Orthorhombic VNO2F6 from first principles

The starting structure is a calculated one, made by putting other elements into a structure from the Materials Project or the Crystallography Open Database and relaxing it with the learned potential PET-OMat.

Method
Structure relaxed by HSE06+D3 in the program VASP. Also run on that structure: r2SCAN+rVV10 (VASP). Relaxed separately: r2SCAN+D3(BJ) (VASP) and local-orbital LDA+U (SIESTA; U = 2.5 eV on V 3d).

Computing times, on virtual CPUs of a shared AMD EPYC server
Method | k-points | One run
HSE06+D3 (VASP) | 3×3×3 | not given
r2SCAN+D3(BJ) (VASP) | 6×6×5 | not given
LDA+U (SIESTA) | 6×6×5 | 92 s on 1 CPU
r2SCAN+rVV10 (VASP) | 6×6×5 | not given
r2SCAN-L (VASP) | 6×6×5 | not given
DD-r2SCANH (VASP) | 3×3×3 | not given
One run is the wall time to compute the 10-atom cell from scratch, at fixed geometry with those k-points, plus any analysis of its bands, orbitals and charges, which differs between methods. One run of DD-r2SCANH (VASP) leaves out the run for its permittivity. Semilocal runs correct the energies, forces and stresses of HSE06+D3 (VASP) for a coarse k-mesh, and a single run's time leaves them out.

HSE06+D3 (VASP): In tests on layered crystals, this functional mostly had a layer's own lattice within 1%, but put the layers 2 to 3% too far apart. The HSE06+D3 k-mesh is coarse, which can put its gap about 0.05 eV off.

Structure
The crystal is orthorhombic (Cmmm). Its primitive cell in extended XYZ format, in Å:
10
Lattice="3.3682 -3.5403 0 3.3682 3.5403 0 0 0 5.4641" pbc="T T T"
N 3.368 0 2.732
O 3.368 -1.122 2.732
O 3.368 1.122 2.732
F 3.368 -1.776 0
F 3.368 1.776 0
F 1.251 0 1.266
F 5.485 0 4.198
F 5.485 0 1.266
F 1.251 0 4.198
V 0 0 0

V has 6 F at 1.76 to 1.78 Å.

Properties
Property | Method and value
Band gap (eV) | HSE06+D3 gives 5.12, r2SCAN+D3(BJ) gives 3.50, LDA+U gives 3.17, r2SCAN+rVV10 gives 3.59
Formation energy (eV/atom) | r2SCAN+D3(BJ) gives −1.988
Volume per atom (Å³) | HSE06+D3 gives 13.03, r2SCAN+D3(BJ) gives 11.98, LDA+U gives 10.46

In HSE06+D3 the conduction edge is mainly V d. The hybrid DD-r2SCANH in the program VASP disagrees on the band gap, giving 7.82 eV. The machine-learned potential MACE-MPA-0+D3(BJ) has no result, as it relaxes the crystal to another structure.